Ta4C2PS (P-6m2)

This crystal was modelled from V4C2PS (P-6m2) by replacing V by Ta.

Method
We optimised the atoms and lattice with plane-wave r2SCAN, keeping the symmetry. For comparison we relaxed it with PBEsol.

Computing times, on virtual CPUs of a shared AMD EPYC server
Method | k-points | One run
r2SCAN | 15×15×4 | 74 s on 1 CPU
PBEsol | 15×15×4 | 49 s on 1 CPU
r2SCAN+SOC | 15×15×4 | 2.7 min on 1 CPU
HSE06 | 12×12×3 | 51 s on 6 CPUs
HSEsol | 12×12×3 | 76 s on 6 CPUs
One run is the wall time to compute the 8-atom cell from scratch, at fixed geometry with those k-points, plus any analysis of its bands, orbitals and charges, which differs between methods.

The formation energy's elemental references include diamond-cubic C, orthorhombic P and the S8 molecule. The resistivity is only the part that phonons cause in a perfect, ordered crystal, by the Boltzmann equation with harmonic phonons and no thermal expansion. In tests, half of 74 compounds measured 1.1 to 2 times r2SCAN's value, or 1.2 to 2.1 times PBEsol's, in part from their defects. A quarter measured more, carbides often several times as much, and a few about a third less than was computed. Spin-orbit coupling is left out, and can matter with Ta: in tests with Ta, W, Re, Ir and Pt, leaving it out put the resistivity 4 to 36% low. The mean over directions is the inverse of the mean conductivity, and is near a polycrystal's value.

Properties
Property | Method and value
Formation energy (eV/atom) | r2SCAN gives −0.848, PBEsol gives −0.834
Volume per atom (Å³) | r2SCAN gives 13.56, PBEsol gives 13.26
Resistivity from phonons at 300 K (mean over directions), in μΩ cm | r2SCAN gives 34.9, PBEsol gives 33.5
Bulk modulus (GPa) | PBEsol gives 240

It has no band gap in r2SCAN, and the states at the Fermi level are mainly Ta d. It has none in HSE06 or HSEsol either.

Stability
At 0 K, r2SCAN finds no imaginary vibration in a supercell of 400 atoms, though the machine-learned potential SevenNet-l3i5 finds a vibration that is very soft or unstable.

Structure
{"space_group": "P-6m2 (No. 187)", "abc_angstrom": [3.305, 3.305, 11.473], "angles": [90, 90, 120], "sites": [["C", "2h", 0.3333, 0.6667, 0.2502], ["P", "1e", 0.6667, 0.3333, 0], ["S", "1b", 0, 0, 0.5], ["Ta", "2i", 0.6667, 0.3333, 0.3429], ["Ta", "2g", 0, 0, 0.1499]]}